Relaxed structures: SiGe5N8

In SiGe5N8, one N atom in 16 (site 6 of 8) was replaced by C, O or S. All runs used one cell of 28 atoms, in which the atoms and the lattice relaxed.

C substituting for N (site 6 of 8) in SiGe5N8 (Cc), 1 in 16, spin-polarized, relaxed in PBEsol:
28
Lattice="0.0026 0.0046 -5.9003 4.0609 -7.0743 0.0036 -8.1625 -0.0235 0.0036" pbc="T T T"
N -4.071 -2.354 -5.195
Ge -2.68 -3.471 -4.754
Ge -5.723 -3.043 -4.755
Ge -3.833 -0.578 -4.757
N 2.781 -4.846 -4.552
N -1.267 -2.317 -4.451
N -5.598 -0.053 -4.454
N -2.954 -0.338 -3.159
N -2.959 -4.295 -3.138
N -6.309 -2.372 -3.131
Ge -4.444 -5.356 -3.007
Ge -1.344 -1.206 -2.989
Si -6.408 -0.633 -3.007
N -8.062 -0.08 -2.997
C -0.015 -4.7 -2.177
Ge 0.224 -6.545 -1.797
Ge -1.739 -4.016 -1.8
Ge 1.473 -3.577 -1.806
N -5.605 -0.058 -1.579
N 2.783 -4.88 -1.491
N -1.401 -2.221 -1.481
N 1.114 -6.708 -0.169
N -2.318 -4.684 -0.182
N 1.225 -2.698 -0.2
Ge -2.423 -6.518 -0.055
Si 2.658 -5.874 -0.06
N 3.967 -7.024 -0.034
Ge -0.365 -1.774 -0.039

O substituting for N (site 6 of 8) in SiGe5N8 (Cc), 1 in 16, relaxed in PBEsol:
28
Lattice="0.0032 -0.0002 -5.9539 4.0513 -7.0781 -0.0024 -8.1672 -0.0372 0.0044" pbc="T T T"
N -4.069 -2.368 -5.212
Ge -2.671 -3.492 -4.787
Ge -5.732 -3.057 -4.79
Ge -3.835 -0.582 -4.783
N -5.383 -4.885 -4.608
N -1.272 -2.32 -4.507
N -5.611 -0.081 -4.502
N -2.933 -4.351 -3.171
N -6.337 -2.39 -3.158
N -2.939 -0.301 -3.188
Ge -4.463 -5.381 -3.051
Ge -1.335 -1.214 -3.039
Si -6.417 -0.639 -3.046
N -8.067 -0.096 -3.027
O -0.027 -4.715 -2.183
Ge 0.215 -6.58 -1.799
Ge -1.763 -4.036 -1.797
Ge 1.47 -3.554 -1.802
N -1.567 -7.098 -1.621
N 2.719 -4.911 -1.539
N -1.331 -2.266 -1.541
N 1.079 -6.689 -0.162
N -2.283 -4.698 -0.171
N 1.21 -2.714 -0.189
Ge -2.447 -6.534 -0.06
Si 2.634 -5.873 -0.064
N 3.941 -7.021 -0.048
Ge -0.372 -1.772 -0.045

S substituting for N (site 6 of 8) in SiGe5N8 (Cc), 1 in 16, relaxed in PBEsol:
28
Lattice="-0.0025 0.0077 -5.9682 4.0841 -7.1319 0.0109 -8.2122 -0.0254 -0.0034" pbc="T T T"
N -4.101 -2.375 -5.278
Ge -2.713 -3.489 -4.778
Ge -5.75 -3.062 -4.784
Ge -3.856 -0.601 -4.78
N 2.782 -4.884 -4.59
N -1.284 -2.333 -4.504
N -5.632 -0.048 -4.498
N -2.971 -0.43 -3.163
N -3.071 -4.272 -3.138
N -6.273 -2.349 -3.14
Ge -4.507 -5.418 -3.039
Ge -1.323 -1.239 -3.025
Si -6.438 -0.611 -3.041
N -8.105 -0.084 -3.031
S -0.02 -4.726 -2.86
Ge 0.243 -6.731 -1.76
Ge -1.888 -4 -1.765
Ge 1.598 -3.517 -1.766
N -5.656 -0.034 -1.587
N 2.777 -4.942 -1.481
N -1.371 -2.247 -1.493
N 1.225 -2.725 -0.152
N 1.113 -6.759 -0.119
N -2.302 -4.726 -0.133
N 3.981 -7.075 -0.009
Ge -2.446 -6.573 -0.027
Si 2.665 -5.925 -0.026
Ge -0.37 -1.78 -0.02
